Monoclinic Pd2MnNiO4 from first principles

Pd2MnNiO4 was built from Pd2CoNiO4 (P2/m; itself made from PdCoO2 by substitution) by replacing Co by Mn.

Method
The geometry is from PBEsol (VASP, 520 eV cutoff) under symmetry constraints. Single-point runs followed with r2SCAN (VASP). Values from the machine-learned potential SevenNet-0 follow a separate relaxation.

Computing times, on virtual CPUs of a shared server
Method | k-points | One run
PBEsol (VASP) | 8×13×6 | 1.7 min on 16 CPUs
r2SCAN (VASP) | 8×13×6 | 7 min on 16 CPUs
SevenNet-0 | n/a | under 1 s on 1 CPU
One run is the wall time to compute the 8-atom cell from scratch, at fixed geometry with those k-points, plus any analysis of its bands, orbitals and charges, which differs between methods.

The density of states is a broadened average over interpolated bands, and can be 20% or more from the value at the Fermi level itself. PBEsol often misses the gap of magnetic compounds like this one. The formation energy's elemental references include antiferromagnetic fcc Mn. The spins were started parallel, and another order may lie lower.

Structure
data_Pd2MnNiO4
_symmetry_space_group_name_H-M 'P2/m'
_symmetry_Int_Tables_number 10
_cell_length_a 4.954
_cell_length_b 2.859
_cell_length_c 6.216
_cell_angle_alpha 90
_cell_angle_beta 104.96
_cell_angle_gamma 90
loop_
_atom_site_label
_atom_site_fract_x
_atom_site_fract_y
_atom_site_fract_z
O1 0.1189 0 0.3305
O2 0.5984 0.5 0.3294
Mn1 0.5 0 0.5
Ni1 0 0.5 0.5
Pd1 0 0 0
Pd2 0.5 0.5 0

Properties
Property | Method and value
Formation energy (eV/atom) | PBEsol gives −1.012
Spin moment per atom (μB) | PBEsol gives 0.54, r2SCAN gives 0.61
Volume per atom (Å³) | PBEsol gives 10.63, SevenNet-0 gives 12.03
Density of states at E_F (states/eV per atom) | PBEsol gives 0.45, r2SCAN gives 0.26

It has no band gap in PBEsol, and the states at the Fermi level are mainly Pd d, Mn d and Ni d.

Stability
At 0 K, SevenNet-0 finds it unstable, with imaginary vibration at the zone centre (down to 108i cm⁻¹).